Relaxed structures: IrPtSi2

One point defect at a time was put into IrPtSi2: Si vacancy (next to 4 Ir, 2 Pt and 2 Si); Ir vacancy. The perfect cell has 32 atoms. Its lattice was held, and the atoms relaxed.

A neutral Si vacancy (next to 4 Ir, 2 Pt and 2 Si) in IrPtSi2 (Pmc21), 32-atom cell, relaxed in PBEsol (VASP):
31
Lattice="0 6.0195 5.4368 0 -6.0195 5.4368 7.0866 0 5.4368" pbc="T T T"
Ir 0.025 0.284 2.726
Si 1.772 0.904 4.508
Pt 1.772 3.309 5.446
Pt 1.772 -2.742 5.49
Ir 3.644 -0.288 5.452
Ir 0.009 5.722 5.45
Si 0.014 -4.064 6.421
Si 3.529 -4.064 6.421
Si 0.026 1.922 6.384
Si 3.517 1.922 6.383
Si 5.282 -0.946 7.189
Si 1.772 5.015 7.168
Ir 3.518 -5.736 8.163
Pt 1.772 -3.357 8.208
Pt 5.277 -3.293 8.182
Ir 0.075 0.341 8.186
Ir 3.468 0.341 8.186
Pt 1.772 2.722 8.167
Pt 5.353 2.726 8.182
Si 0.081 -1.894 9.038
Si 3.462 -1.894 9.038
Si 7.076 -1.944 9.135
Si 3.554 4.075 9.135
Si 5.354 -5.081 9.808
Si 5.276 0.939 9.808
Si 1.772 0.989 9.876
Pt 5.302 -2.726 10.904
Ir 3.535 -0.298 10.887
Ir 6.986 -0.288 10.889
Pt 5.328 3.294 10.904
Si 5.348 -0.946 12.626

A neutral Ir vacancy in IrPtSi2 (Pmc21), 32-atom cell, relaxed in PBEsol (VASP):
31
Lattice="0 6.0195 5.4368 0 -6.0195 5.4368 7.0866 0 5.4368" pbc="T T T"
Si 0 -1.931 3.727
Si 1.741 0.943 4.415
Ir 0 -0.303 5.391
Ir 3.534 -0.305 5.423
Pt 1.789 3.321 5.444
Pt 1.763 -2.69 5.471
Ir 0 5.689 5.555
Si 0 1.932 6.38
Si 3.557 1.937 6.386
Si 0 -4.146 6.511
Si 5.366 -0.945 7.115
Si 1.72 5.074 7.115
Si 1.792 -0.943 7.185
Ir 3.436 -5.709 8.147
Ir 3.651 0.311 8.147
Pt 1.698 -3.341 8.168
Pt 5.323 -3.312 8.176
Ir 0 0.33 8.189
Pt 1.763 2.708 8.176
Pt 5.389 2.679 8.168
Si 3.539 -1.955 9.107
Si 0 -1.91 9.124
Si 3.547 4.064 9.107
Si 5.319 -5.045 9.897
Si 5.345 0.943 9.852
Si 1.767 0.974 9.897
Pt 5.324 -2.69 10.907
Ir 3.553 -0.305 10.86
Pt 5.298 3.321 10.881
Si 3.529 1.937 11.823
Si 5.295 -0.943 12.622
